Zr3Te3SSe2 (Cm)

Zr3Te3SSe2 was derived from Hf3S4Se2 (Cm; itself made from HfS2 by substitution) by replacing Hf by Zr, then replacing 75% of the S by Te in an ordered pattern.

Structure relaxed by r2SCAN+rVV10 in our DFT code. Relaxed separately: rVV10 (our DFT code).

Computing times, on virtual CPUs of a shared AMD EPYC server
Method | k-points | One run
r2SCAN+rVV10 (our DFT code) | 8×8×4 | 1.9 min on 2 CPUs
rVV10 (our DFT code) | 8×8×4 | 2.6 min on 1 CPU
r2SCAN (our DFT code) | 8×8×4 | 2.2 min on 1 CPU
One run is the wall time to compute the 9-atom cell from scratch, at fixed geometry with those k-points, plus any analysis of its bands, orbitals and charges, which differs between methods.

The formation energy's elemental references include the S8 molecule. The density of states is a broadened average over interpolated bands, and can be 20% or more from the value at the Fermi level itself.

data_Zr3Te3SSe2
_symmetry_space_group_name_H-M 'Cm'
_symmetry_Int_Tables_number 8
_cell_length_a 14.577
_cell_length_b 3.858
_cell_length_c 9.59
_cell_angle_alpha 90
_cell_angle_beta 108.54
_cell_angle_gamma 90
loop_
_atom_site_label
_atom_site_fract_x
_atom_site_fract_y
_atom_site_fract_z
S1 0.1806 0 0.1641
Te1 0.4553 0 0.1935
Te2 0.8709 0 0.4662
Te3 0.5428 0 0.8051
Se1 0.8107 0 0.848
Se2 0.1421 0 0.5206
Zr1 0.0035 0 0.0026
Zr2 0.6638 0 0.3321
Zr3 0.3304 0 0.6679

At 0 K, r2SCAN+rVV10 finds no imaginary vibration at the zone centre. Its r2SCAN+rVV10 energy of mixing from Zr3S4Se2 and Zr3Te4Se2 in the Cm structure is +11 meV/atom.

Property | r2SCAN+rVV10 | rVV10
Formation energy (eV/atom) | −1.353 | −1.129
Volume per atom (Å³) | 28.41 | 28.76
Bulk modulus (GPa) | n/a | 29
Density of states within 0.4 eV of E_F (states/eV per atom) | 0.20 | 0.27
Shear modulus (GPa) | n/a | 18

It has no band gap in r2SCAN+rVV10, and the states at the Fermi level are mainly Zr d and Te p. Local-orbital LDA in the program CP2K disagrees on the volume per atom, giving 26.27 Å³.